Relaxed structures: PbZrS2F2

One point defect at a time was put into a sheet of PbZrS2F2: Pb-on-Zr antisite; Zr-on-Pb antisite. The perfect cell has 24 atoms. Its lattice was held, and the atoms relaxed.

A sheet of PbZrS2F2, relaxed in PBEsol (Quantum ESPRESSO):
24
Lattice="7.3704 0 0 0 7.3704 0 0 0 17.9472" pbc="T T F"
Pb 1.843 1.843 6.575
Pb 5.528 1.843 6.575
Pb 1.843 5.528 6.575
Pb 5.528 5.528 6.575
S 0 0 7.584
S 3.685 0 7.584
S 0 3.685 7.584
S 3.685 3.685 7.584
S 1.843 1.843 9.233
S 5.528 1.843 9.233
S 1.843 5.528 9.233
S 5.528 5.528 9.233
Zr 0 0 10.299
Zr 3.685 0 10.299
Zr 0 3.685 10.299
Zr 3.685 3.685 10.299
F 1.843 0 11.39
F 5.528 0 11.39
F 0 1.843 11.39
F 3.685 1.843 11.39
F 1.843 3.685 11.39
F 5.528 3.685 11.39
F 0 5.528 11.39
F 3.685 5.528 11.39

A neutral Pb-on-Zr antisite in a sheet of PbZrS2F2, 24-atom cell, relaxed in PBEsol (Quantum ESPRESSO):
24
Lattice="7.3704 0 0 0 7.3704 0 0 0 17.9472" pbc="T T F"
S 0 0 5.68
Pb 1.838 1.838 6.595
Pb 5.532 1.838 6.595
Pb 1.838 5.532 6.595
Pb 5.532 5.532 6.595
S 3.685 3.685 7.432
S 3.685 0 7.457
S 0 3.685 7.457
S 1.811 1.811 9.249
S 5.56 1.811 9.249
S 1.811 5.56 9.249
S 5.56 5.56 9.249
Zr 3.685 3.685 10.231
Zr 3.685 0 10.471
Zr 0 3.685 10.471
Pb 0 0 10.816
F 3.685 1.95 11.339
F 1.95 3.685 11.339
F 5.42 3.685 11.339
F 3.685 5.42 11.339
F 2.226 0 11.785
F 5.145 0 11.785
F 0 2.226 11.785
F 0 5.145 11.785

A neutral Zr-on-Pb antisite in a sheet of PbZrS2F2, 24-atom cell, spin-polarized, relaxed in PBEsol (Quantum ESPRESSO):
24
Lattice="7.3704 0 0 0 7.3704 0 0 0 17.9472" pbc="T T F"
Pb 5.528 1.843 6.447
Pb 1.843 5.528 6.447
Pb 5.528 5.528 6.59
Zr 1.843 1.843 6.9
S 0.084 0.084 7.512
S 3.601 0.084 7.512
S 0.084 3.601 7.512
S 3.601 3.601 7.512
S 5.528 1.843 9.198
S 1.843 5.528 9.198
S 5.528 5.528 9.214
S 1.843 1.843 9.349
Zr 0.004 0.004 10.317
Zr 3.682 0.004 10.317
Zr 0.004 3.682 10.317
Zr 3.682 3.682 10.317
F 3.706 1.843 11.42
F 7.349 1.843 11.42
F 1.843 3.706 11.42
F 5.528 3.698 11.386
F 3.698 5.528 11.386
F 7.358 5.528 11.386
F 1.843 7.349 11.42
F 5.528 7.358 11.386
